Relaxed structures: BaAu2InSn

Films of BaAu2InSn with (100) faces were cut to different thicknesses. Each has the bulk's composition, and bare surfaces. The in-plane lattice was held at the bulk's, and all atoms relaxed.

BaAu2InSn (I-4m2), relaxed in PBEsol (VASP):
{"group": "I-4m2", "cell": {"a": 4.632, "c": 11.876}, "sites": [["Au", "4e", 0, 0, 0.3841], ["Ba", "2a", 0, 0, 0], ["In", "2c", 0, 0.5, 0.25], ["Sn", "2d", 0, 0.5, 0.75]]}

The (100) surface of BaAu2InSn (I-4m2), 4.6 Å film, relaxed in r2SCAN (VASP):
10
Lattice="4.6815 0 0 0 11.9989 0 0 0 15.316" pbc="T T F"
In 0 2.772 6.156
Ba 2.341 6.111 6.369
Sn 0 9.232 6.367
Au 2.341 1.347 6.945
Au 2.341 10.535 6.982
Au 0 4.536 8.334
Au 0 7.346 8.371
Ba 0 0.111 8.947
Sn 2.341 3.233 8.949
In 2.341 8.772 9.16

The (100) surface of BaAu2InSn (I-4m2), 4.6 Å film, relaxed in PBEsol (VASP):
10
Lattice="4.6319 0 0 0 11.8765 0 0 0 15.316" pbc="T T F"
In 0 2.76 6.2
Ba 2.316 6.039 6.411
Sn 0 9.116 6.35
Au 2.316 1.33 6.943
Au 2.316 10.447 6.941
Au 0 4.509 8.374
Au 0 7.268 8.373
Ba 0 0.101 8.905
Sn 2.316 3.178 8.965
In 2.316 8.698 9.116

The (100) surface of BaAu2InSn (I-4m2), 6.9 Å film, relaxed in r2SCAN (VASP):
15
Lattice="4.6815 0 0 0 11.9989 0 0 0 17.632" pbc="T T F"
Sn 0 9.08 6.335
In 0 2.882 6.436
Ba 2.341 6.137 6.572
Au 2.341 10.509 6.59
Au 2.341 1.301 6.831
Sn 2.341 3.238 8.816
Au 0 4.672 8.816
Au 0 7.497 8.816
In 2.341 8.877 8.816
Ba 0 11.89 8.816
Au 2.341 1.301 10.801
Au 2.341 10.509 11.042
Ba 2.341 6.137 11.06
In 0 2.882 11.196
Sn 0 9.08 11.297

The (100) surface of BaAu2InSn (I-4m2), 6.9 Å film, relaxed in PBEsol (VASP):
15
Lattice="4.6319 0 0 0 11.8765 0 0 0 17.632" pbc="T T F"
Sn 0 8.967 6.333
In 0 2.839 6.478
Ba 2.316 6.081 6.64
Au 2.316 10.408 6.567
Au 2.316 1.265 6.848
Sn 2.316 3.19 8.816
Au 0 4.653 8.816
Au 0 7.441 8.816
In 2.316 8.844 8.816
Ba 0 11.764 8.816
Au 2.316 1.265 10.784
Ba 2.316 6.081 10.992
Au 2.316 10.408 11.065
In 0 2.839 11.154
Sn 0 8.967 11.299

The (100) surface of BaAu2InSn (I-4m2), 9.3 Å film, relaxed in r2SCAN (VASP):
20
Lattice="4.6815 0 0 0 11.9989 0 0 0 19.9479" pbc="T T F"
In 0 2.863 6.272
Sn 0 9.105 6.345
Ba 2.341 6.114 6.611
Au 2.341 10.514 6.613
Au 2.341 1.32 6.658
Au 0 4.594 8.636
Au 0 7.466 8.713
Sn 2.341 3.05 8.827
Ba 0 11.985 8.822
In 2.341 8.983 8.92
In 0 2.984 11.028
Ba 2.341 5.985 11.126
Sn 0 9.049 11.121
Au 2.341 1.467 11.235
Au 2.341 10.594 11.312
Ba 0 0.115 13.337
Au 0 4.514 13.335
Au 0 7.32 13.29
Sn 2.341 3.105 13.603
In 2.341 8.862 13.676

The (100) surface of BaAu2InSn (I-4m2), 9.3 Å film, relaxed in PBEsol (VASP):
20
Lattice="4.6319 0 0 0 11.8765 0 0 0 19.9479" pbc="T T F"
In 0 2.84 6.324
Sn 0 8.995 6.389
Au 2.316 10.429 6.627
Au 2.316 1.303 6.682
Ba 2.316 6.037 6.674
Au 0 4.566 8.666
Au 0 7.37 8.734
Sn 2.316 3.012 8.843
Ba 0 11.866 8.826
In 2.316 8.902 8.917
In 0 2.964 11.031
Ba 2.316 5.928 11.122
Sn 0 8.951 11.105
Au 2.316 1.432 11.214
Au 2.316 10.504 11.282
Ba 0 0.099 13.274
Au 0 4.491 13.321
Au 0 7.241 13.266
Sn 2.316 3.057 13.559
In 2.316 8.778 13.624
